Cubic Li4NiF7 from first principles

This crystal was modelled from Li4CoF7 (F-43m; itself made from Li4MnF7 by substitution) by replacing Co by Ni.

Method
PBE: plane-wave DFT (VASP), gave the structure
SevenNet-0: machine-learned potential, relaxed for itself
r2SCAN: meta-GGA DFT (GPAW), at the PBE geometry

Computing times, on virtual CPUs of a shared server
Method | k-points | One run
PBE (VASP) | 6×6×6 | not given
r2SCAN (GPAW) | 6×6×6 | 3.6 min on 6 CPUs
SevenNet-0 | n/a | under 1 s on 1 CPU
One run is the wall time to compute the 12-atom cell from scratch, at fixed geometry with those k-points, plus any analysis of its bands, orbitals and charges, which differs between methods.

The density of states is a broadened average over interpolated bands, and can be 20% or more from the value at the Fermi level itself. The orbitals' densities at the program's own Fermi level add up to more than the PBE density of states. Two such values in three are over 10% too low, and some by half. PBE often misses the gap of magnetic compounds like this one. Bulk Li4NiF7 was computed with parallel spins. At its relaxed geometry under PBE, one antiparallel start ends about 25 meV per magnetic atom higher, and no other order was tried.

Structure
data_Li4NiF7
_symmetry_space_group_name_H-M 'F-43m'
_symmetry_Int_Tables_number 216
_cell_length_a 8.296
_cell_length_b 8.296
_cell_length_c 8.296
_cell_angle_alpha 90
_cell_angle_beta 90
_cell_angle_gamma 90
loop_
_atom_site_label
_atom_site_fract_x
_atom_site_fract_y
_atom_site_fract_z
Li1 0.1274 0.1274 0.3726
F1 0.25 0.25 0.25
F2 0 0 0.2319
Ni1 0 0 0

Properties
Formation energy (eV/atom): PBE gives −2.484
Spin moment per atom (μB): PBE gives 0.08, r2SCAN gives 0.20
Volume per atom (Å³): PBE gives 11.90, SevenNet-0 gives 12.61
Bulk modulus (GPa): SevenNet-0 gives 45
Density of states within 0.4 eV of E_F (states/eV per atom): PBE gives 0.25, r2SCAN gives 0.40
Highest phonon at Γ (cm⁻¹): PBE gives 674, SevenNet-0 gives 545

It has no band gap in PBE, and the states at the Fermi level are mainly Ni d and F p.

Stability
At 0 K, PBE finds it unstable, with imaginary vibration at the zone centre (down to 194i cm⁻¹).